Relaxed structures: ScN

In ScN, every Sc atom was replaced by Al, Y or In. Each began in the structure of ScN, and the atoms and the lattice relaxed within its symmetry.

InN (Fm-3m), held on the lattice of ScN, relaxed in PBE (VASP):
{"group": "Fm-3m", "cell": {"a": 4.518}, "sites": [["In", "4a", 0, 0, 0], ["N", "4b", 0, 0, 0.5]]}
